Relaxed structures: HfTiSi2

The amount of Ta in HfTiSi2 was varied, by putting it in place of one Ti atom in cells of 32 and 16 atoms. In each cell the atoms and the lattice relaxed.

Ta substituting for Ti in HfTiSi2 (Pmc21), 12.5% Ta, relaxed in PBE (VASP):
32
Lattice="0 5.1441 6.7429 0 -5.1457 6.7441 7.439 -5.1449 0.0006" pbc="T T T"
Hf 0.004 -0.624 1.18
Ti 5.587 -3.218 2.185
Si 5.584 -5.727 3.077
Si 1.86 -0.601 3.085
Si 7.436 -7.184 3.668
Si 3.723 -2.039 3.668
Hf 0.004 0.629 4.547
Hf 3.716 0.629 4.547
Hf 3.724 -4.519 4.552
Ti 5.58 -7.074 5.557
Ti 1.86 -1.923 5.562
Ti 5.579 -1.929 5.557
Si 1.86 -4.563 6.441
Si 5.583 -4.567 6.455
Si 1.86 0.584 6.455
Si 5.576 0.578 6.454
Si 7.432 -8.25 7.026
Si 3.726 -3.105 7.025
Si 7.437 -3.109 7.043
Si 3.722 2.036 7.042
Hf 3.715 -5.77 7.924
Hf 0.003 -0.63 7.928
Hf 3.716 -0.63 7.928
Ta 1.86 -3.224 8.935
Ti 5.572 -3.219 8.928
Ti 1.86 1.924 8.925
Si 5.575 -5.728 9.82
Si 1.86 -0.579 9.833
Si 7.428 -7.172 10.429
Si 3.731 -2.028 10.428
Hf 7.435 -4.52 11.296
Ti 1.86 -1.933 12.3

Ta substituting for Ti in HfTiSi2 (Pmc21), 25% Ta, relaxed in PBE (VASP):
16
Lattice="-3.7292 5.1415 -0.0011 -3.7292 -5.1415 0.0011 3.7292 -0.0015 6.7317" pbc="T T T"
Si -3.738 -3.104 0.283
Si -3.721 2.037 0.282
Hf -3.727 -0.625 1.183
Hf -0.002 -0.625 1.183
Ta -1.865 -3.22 2.185
Ti -1.865 1.923 2.177
Si -1.865 -0.581 3.085
Si -1.865 4.544 3.07
Si -3.738 -2.026 3.677
Si 0.009 -2.026 3.677
Hf -3.736 0.626 4.539
Hf 0.007 0.626 4.539
Ti -1.865 -1.928 5.547
Ti -1.865 3.213 5.55
Si -1.865 0.581 6.432
Si 1.865 0.574 6.444
